Relaxed structures: Cd2Zn3Se4Te

Films of Cd2Zn3Se4Te with (100) faces were cut to different thicknesses. Each has the bulk's composition, and bare surfaces. Indices refer to the conventional cell of the ordered crystal (Imm2). The in-plane lattice was held at the bulk's, and all atoms relaxed.

The (100) surface of Cd2Zn3Se4Te (Imm2), 4.2 Å film, relaxed in PBE (VASP):
20
Lattice="30.1982 0 0 0 4.2485 0 0 0 15.1144" pbc="T T F"
Te 7.991 0 6.006
Se 19.881 0 6.227
Se 1.534 0 6.35
Se 25.905 0 6.394
Se 13.737 0 6.524
Zn 9.066 2.124 7.075
Zn 26.906 2.124 7.169
Cd 2.698 2.124 7.341
Zn 14.715 2.124 7.33
Cd 21.009 2.124 7.269
Cd 5.91 0 7.845
Cd 17.797 0 7.773
Zn 29.814 0 7.785
Zn 11.807 0 7.945
Zn 24.165 0 8.04
Se 28.836 2.124 8.59
Se 10.806 2.124 8.721
Se 16.633 2.124 8.765
Se 4.782 2.124 8.887
Te 23.09 2.124 9.108

The (100) surface of Cd2Zn3Se4Te (Imm2), 6.3 Å film, relaxed in PBE (VASP):
30
Lattice="30.1982 0 0 0 4.2485 0 0 0 17.2288" pbc="T T F"
Te 7.857 0 6.144
Se 19.456 0 6.26
Se 1.257 0 6.404
Se 13.527 0 6.441
Se 25.927 0 6.455
Cd 20.851 2.124 6.828
Cd 2.666 2.124 6.92
Zn 9.113 2.124 6.937
Zn 14.638 2.124 6.989
Zn 27.039 2.124 7.002
Zn 0.116 0 8.614
Cd 6.404 0 8.614
Zn 12.32 0 8.614
Cd 18.16 0 8.614
Zn 24.688 0 8.614
Se 4.702 2.124 8.614
Se 10.89 2.124 8.614
Se 16.468 2.124 8.614
Te 23.034 2.124 8.614
Se 28.884 2.124 8.614
Zn 14.638 2.124 10.24
Zn 27.039 2.124 10.227
Cd 2.666 2.124 10.309
Zn 9.113 2.124 10.292
Cd 20.851 2.124 10.401
Se 1.257 0 10.825
Se 13.527 0 10.788
Se 25.927 0 10.774
Se 19.456 0 10.969
Te 7.857 0 11.085

The (100) surface of Cd2Zn3Se4Te (Imm2), 8.5 Å film, relaxed in PBE (VASP):
40
Lattice="30.1982 0 0 0 4.2485 0 0 0 19.3432" pbc="T T F"
Te 7.944 0 6.149
Se 19.424 0 6.101
Se 25.966 0 6.349
Se 1.224 0 6.367
Se 13.537 0 6.526
Cd 20.775 2.124 6.794
Zn 27.003 2.124 7.025
Cd 2.549 2.124 7.092
Zn 9.097 2.124 7.115
Zn 14.601 2.124 7.179
Cd 6.241 0 8.402
Cd 18.09 0 8.382
Zn 24.569 0 8.366
Zn 30.17 0 8.466
Te 22.967 2.124 8.518
Zn 12.227 0 8.602
Se 4.604 2.124 8.715
Se 16.466 2.124 8.743
Se 28.791 2.124 8.67
Se 10.836 2.124 8.814
Se 25.936 0 10.53
Se 1.367 0 10.6
Se 19.703 0 10.628
Se 13.692 0 10.673
Zn 27.326 2.124 10.741
Te 7.867 0 10.825
Zn 15.071 2.124 10.877
Cd 21.34 2.124 10.941
Cd 2.991 2.124 10.962
Zn 9.47 2.124 10.978
Zn 24.196 0 12.229
Zn 29.7 0 12.165
Zn 11.904 0 12.318
Cd 17.648 0 12.252
Cd 5.676 0 12.549
Se 28.636 2.124 12.817
Se 10.867 2.124 12.994
Se 16.323 2.124 12.977
Se 4.325 2.124 13.242
Te 23.043 2.124 13.194
